La3YSc4Sb4 (I4mm)

La3YSc4Sb4 was modelled from YScSb (P4/nmm) by replacing 75% of the Y by La in an ordered pattern.

Our DFT code relaxed the cell in r2SCAN, with our DFT code's soft PAW datasets, plane waves to 500 eV, Gaussian smearing of 0.1 eV. A copy was also relaxed with PBEsol (our DFT code) and the machine-learned potential SevenNet-l3i5.

Computing times, on virtual CPUs of a shared AMD EPYC server
Method | k-points | One run
r2SCAN (our DFT code) | 5×5×5 | 2 min on 1 CPU
PBEsol (our DFT code) | 5×5×5 | 56 s on 1 CPU
rSCAN (VASP) | 5×5×5 | not given
SevenNet-l3i5 | n/a | under 1 s on 1 CPU
One run is the wall time to compute the 12-atom cell from scratch, at fixed geometry with those k-points, plus any analysis of its bands, orbitals and charges, which differs between methods.

The density of states is a broadened average over interpolated bands, and can be 20% or more from the value at the Fermi level itself.

Property | Method and value
Formation energy (eV/atom) | r2SCAN gives −1.014, PBEsol gives −0.901, SevenNet-l3i5 gives −0.899
Volume per atom (Å³) | r2SCAN gives 28.00, PBEsol gives 26.91, SevenNet-l3i5 gives 28.17
Bulk modulus (GPa) | PBEsol gives 69, SevenNet-l3i5 gives 62
Density of states within 0.4 eV of E_F (states/eV per atom) | r2SCAN gives 0.97, PBEsol gives 1.17
Shear modulus (GPa) | PBEsol gives 36, SevenNet-l3i5 gives 23
Debye temperature from elasticity (K) | PBEsol gives 270, SevenNet-l3i5 gives 221

It has no band gap in r2SCAN.

At 0 K, r2SCAN finds no imaginary vibration at the zone centre. Its r2SCAN energy of mixing from YScSb and LaScSb in the P4/nmm structure is +13 meV/atom.

data_La3YSc4Sb4
_symmetry_space_group_name_H-M 'I4mm'
_symmetry_Int_Tables_number 107
_cell_length_a 6.311
_cell_length_b 6.311
_cell_length_c 16.872
_cell_angle_alpha 90
_cell_angle_beta 90
_cell_angle_gamma 90
loop_
_atom_site_label
_atom_site_fract_x
_atom_site_fract_y
_atom_site_fract_z
Sc1 0.2502 0.2502 0.2489
La1 0 0.5 0.4266
La2 0 0 0.5743
Y1 0 0 0.0783
Sb1 0 0.5 0.1249
Sb2 0 0 0.3723
Sb3 0 0 0.8766